Crystal record: AgCuSb2 (Amm2)

AgCuSb2 was modelled from AuCuSb2 (Amm2) by replacing Au by Ag.

Our DFT code relaxed the cell in r2SCAN, with our DFT code's soft PAW datasets, plane waves to 500 eV, Gaussian smearing of 0.1 eV. A copy was also relaxed with PBEsol (our DFT code).

Computing times, on virtual CPUs of a shared AMD EPYC server
Method | k-points | One run
r2SCAN (our DFT code) | 8×9×9 | 1.7 min on 1 CPU
PBEsol (our DFT code) | 8×9×9 | 62 s on 1 CPU
MS-PBEl (VASP) | 8×9×9 | not given
r2SCAN+SOC (our DFT code) | 8×9×9 | 3.3 min on 4 CPUs
HSE06 (our DFT code) | 7×7×7 | 81 s on 4 CPUs
HISS+SOC (our DFT code) | 7×7×7 | 3.6 min on 12 CPUs
One run is the wall time to compute the 4-atom cell from scratch, at fixed geometry with those k-points, plus any analysis of its bands, orbitals and charges, which differs between methods.

The plasma energy is the unscreened one, from the bands' slopes on the Fermi surface, which was sampled on a fine grid of its own, and not on the k-mesh. It is not the plasmon's energy, which is shifted by transitions between bands. Among metals that have been measured, Drude fits to optical data mostly come within 10% of such values for simple and noble metals. They are up to about 40% lower for transition metals and their compounds, and lower still for strongly correlated ones. The mean over directions is a root mean square. The resistivity is only the part that phonons cause in a perfect, ordered crystal, by the Boltzmann equation with harmonic phonons and no thermal expansion. In tests, half of 74 compounds measured 1.1 to 2 times r2SCAN's value, or 1.2 to 2.1 times PBEsol's, in part from their defects. A quarter measured more, carbides often several times as much, and a few about a third less than was computed. The mean over directions is the inverse of the mean conductivity, and is near a polycrystal's value.

The crystal is orthorhombic (Amm2). Its primitive cell in extended XYZ format, in Å:
4
Lattice="4.6585 0 0 0 2.3854 4.2466 0 -2.3854 4.2466" pbc="T T T"
Cu 0 0 8.485
Sb 0 0 5.585
Sb 2.329 0 1.389
Ag 2.329 0 7.163

At 0 K, r2SCAN finds no imaginary vibration in a supercell of 108 atoms. In r2SCAN it is unstable against its elements.

Method | Formation energy (eV/atom) | Volume per atom (Å³) | Resistivity from phonons at 300 K (mean over directions), in μΩ cm | Drude plasma energy (mean over directions), in eV
r2SCAN | 0.145 | 23.60 | 20.8 | 5.96
PBEsol | 0.122 | 22.78 | 14.1 | 5.95

It has no band gap in r2SCAN. It has none in HSE06 or HISS+SOC either. Local-orbital LDA in the program SIESTA has no result, as it relaxes the parent to another structure.